Computed properties of CdInAlO4 (R3m)

The starting structure is that of InGaZnO4 (R3m), with Ga replaced by Al and Zn replaced by Cd.

Method
The geometry is from PBEsol (420 eV cutoff) under symmetry constraints. Values from the machine-learned potential MACE-MPA-0 follow a separate relaxation.

Computing times, on virtual CPUs of a shared Intel Xeon (Granite Rapids) server
Method | k-points | One run
PBEsol | 8×8×8 | 50 s on 1 CPU
MACE-MPA-0 | n/a | under 1 s on 1 CPU
One run is the wall time to compute the 7-atom cell from scratch, at fixed geometry with those k-points, plus any analysis of its bands, orbitals and charges, which differs between methods.

In PBEsol, the valence edge lies off the points of symmetry and was only roughly located, which at times puts the hole mass 10% or more off.

Properties
Property | PBEsol | MACE-MPA-0
Band gap (eV) | 1.04 | n/a
Formation energy (eV/atom) | −1.929 | −2.032
Volume per atom (Å³) | 12.22 | 12.69
Bulk modulus (GPa) | 161 | 144
Harmonic-mean electron mass (m_e) | 0.219 | n/a
Harmonic-mean hole mass (m_e) | 2.61 | n/a
Shear modulus (GPa) | 39 | 42
Debye temperature from elasticity (K) | 365 | 383
Highest TO phonon at Γ (cm⁻¹) | 667 | 635

In PBEsol the gap is indirect; the valence edge is mainly O p.

Experiment
A sample of this composition has been made, with a cell that fits R-3m (quoted by Murat et al., 2011).

Stability
At 0 K, PBEsol finds no imaginary vibration at the zone centre.

Structure
{"space_group": "R3m (No. 160, hexagonal axes)", "abc_angstrom": [3.317, 3.317, 26.931], "angles": [90, 90, 120], "sites": [["O", "3a", 0, 0, 0.6981], ["O", "3a", 0, 0, 0.2859], ["O", "3a", 0, 0, 0.8842], ["O", "3a", 0, 0, 0.1473], ["Al", "3a", 0, 0, 0.2158], ["Cd", "3a", 0, 0, 0.778], ["In", "3a", 0, 0, 0.9907]]}

Al has 5 O at 1.84 to 1.92 Å; Cd has 4 O at 2.15 Å; In has 6 O at 2.17 to 2.21 Å.